Relaxed structures: UPt2Sn

In UPt2Sn, one Sn atom in 8 was replaced by Ga or In. All runs used one cell of 32 atoms, in which the atoms and the lattice relaxed.

UPt2Sn (P63/mmc), spin-polarized, relaxed in rVV10 (doubtful):
{"group": "P6_3/mmc", "cell": {"a": 4.212, "c": 12.051}, "sites": [["Pt", "4f", "1/3", "2/3", 0.1293], ["Sn", "2d", "1/3", "2/3", 0.75], ["U", "2a", 0, 0, 0]]}

UPt2Sn (P63/mmc), spin-polarized, relaxed in r2SCAN (doubtful):
{"group": "P6_3/mmc", "cell": {"a": 4.146, "c": 11.863}, "sites": [["Pt", "4f", "1/3", "2/3", 0.1312], ["Sn", "2d", "1/3", "2/3", 0.75], ["U", "2a", 0, 0, 0]]}

Ga substituting for Sn in UPt2Sn (P63/mmc), 1 in 8, spin-polarized, relaxed in PBEsol:
{"group": "P-6m2", "cell": {"a": 8.21, "c": 11.469}, "sites": [["Ga", "1b", 0, 0, 0.5], ["Pt", "2g", 0, 0, 0.1211], ["Pt", "2h", "1/3", "2/3", 0.3772], ["Pt", "6n", 0.3222, 0.1611, 0.3805], ["Pt", "6n", 0.5007, 0.0014, 0.1233], ["Sn", "1c", "1/3", "2/3", 0], ["Sn", "3j", 0.335, 0.1675, 0], ["Sn", "3k", 0.0003, 0.5002, 0.5], ["U", "2i", "2/3", "1/3", 0.2554], ["U", "6n", 0.1661, 0.3323, 0.25]]}

Ga substituting for Sn in UPt2Sn (P63/mmc), 1 in 8, spin-polarized, relaxed in rVV10 (doubtful):
{"group": "P-6m2", "cell": {"a": 8.373, "c": 12.108}, "sites": [["Ga", "1b", 0, 0, 0.5], ["Pt", "2g", 0, 0, 0.1196], ["Pt", "2h", "1/3", "2/3", 0.3784], ["Pt", "6n", 0.3232, 0.1616, 0.382], ["Pt", "6n", 0.5012, 0.0023, 0.1221], ["Sn", "1c", "1/3", "2/3", 0], ["Sn", "3j", 0.3353, 0.1677, 0], ["Sn", "3k", 0.0019, 0.5009, 0.5], ["U", "2i", "2/3", "1/3", 0.2565], ["U", "6n", 0.1661, 0.3322, 0.2497]]}

Ga substituting for Sn in UPt2Sn (P63/mmc), 1 in 8, spin-polarized, relaxed in r2SCAN (doubtful):
{"group": "P-6m2", "cell": {"a": 8.244, "c": 11.912}, "sites": [["Ga", "1b", 0, 0, 0.5], ["Pt", "2g", 0, 0, 0.1178], ["Pt", "2h", "1/3", "2/3", 0.3801], ["Pt", "6n", 0.3228, 0.1614, 0.3841], ["Pt", "6n", 0.5004, 0.0008, 0.1198], ["Sn", "1c", "1/3", "2/3", 0], ["Sn", "3j", 0.3356, 0.1678, 0], ["Sn", "3k", 0.002, 0.501, 0.5], ["U", "2i", "2/3", "1/3", 0.2555], ["U", "6n", 0.1659, 0.3318, 0.25]]}

In substituting for Sn in UPt2Sn (P63/mmc), 1 in 8, spin-polarized, relaxed in PBEsol:
{"group": "P-6m2", "cell": {"a": 8.245, "c": 11.447}, "sites": [["In", "1b", 0, 0, 0.5], ["Pt", "2g", 0, 0, 0.1223], ["Pt", "2h", "1/3", "2/3", 0.3772], ["Pt", "6n", 0.334, 0.167, 0.3774], ["Pt", "6n", 0.5, 0.0001, 0.1222], ["Sn", "1c", "1/3", "2/3", 0], ["Sn", "3j", 0.3331, 0.1665, 0], ["Sn", "3k", 0.0006, 0.5003, 0.5], ["U", "2i", "2/3", "1/3", 0.2504], ["U", "6n", 0.1667, 0.3334, 0.2495]]}

In substituting for Sn in UPt2Sn (P63/mmc), 1 in 8, spin-polarized, relaxed in rVV10 (doubtful):
{"group": "P-6m2", "cell": {"a": 8.409, "c": 12.102}, "sites": [["In", "1b", 0, 0, 0.5], ["Pt", "2g", 0, 0, 0.1203], ["Pt", "2h", "1/3", "2/3", 0.3784], ["Pt", "6n", 0.3345, 0.1673, 0.379], ["Pt", "6n", 0.5002, 0.0004, 0.1208], ["Sn", "1c", "1/3", "2/3", 0], ["Sn", "3j", 0.3337, 0.1668, 0], ["Sn", "3k", 0.0023, 0.5011, 0.5], ["U", "2i", "2/3", "1/3", 0.2509], ["U", "6n", 0.1665, 0.3331, 0.2494]]}
